Relaxed structures: Ga2O3

The crystal structure of Ga2O3 was changed from C2/m to R-3, R-3c or R3m. The composition was held, and the atoms and the lattice relaxed within each structure's symmetry.

Ga2O3 (R-3), relaxed in PBEsol (VASP):
{"group": "R-3", "cell": {"a": 5.04, "c": 13.906}, "sites": [["Ga", "3a", 0, 0, 0], ["Ga", "3b", 0, 0, 0.5], ["Ga", "6c", 0, 0, 0.2997], ["O", "18f", 0.0148, 0.7016, 0.5913]]}

Ga2O3 (R-3), relaxed in LDA (GPAW):
{"group": "R-3", "cell": {"a": 5.036, "c": 13.921}, "sites": [["Ga", "3a", 0, 0, 0], ["Ga", "3b", 0, 0, 0.5], ["Ga", "6c", 0, 0, 0.3033], ["O", "18f", 0.0162, 0.3116, 0.5918]]}

Ga2O3 (R3m), relaxed in LDA (GPAW):
{"group": "R3m", "cell": {"a": 3.174, "c": 17.706}, "sites": [["Ga", "3a", 0, 0, 0.1924], ["Ga", "3a", 0, 0, 0.6929], ["O", "3a", 0, 0, 0.0295], ["O", "3a", 0, 0, 0.5806], ["O", "3a", 0, 0, 0.8075]]}
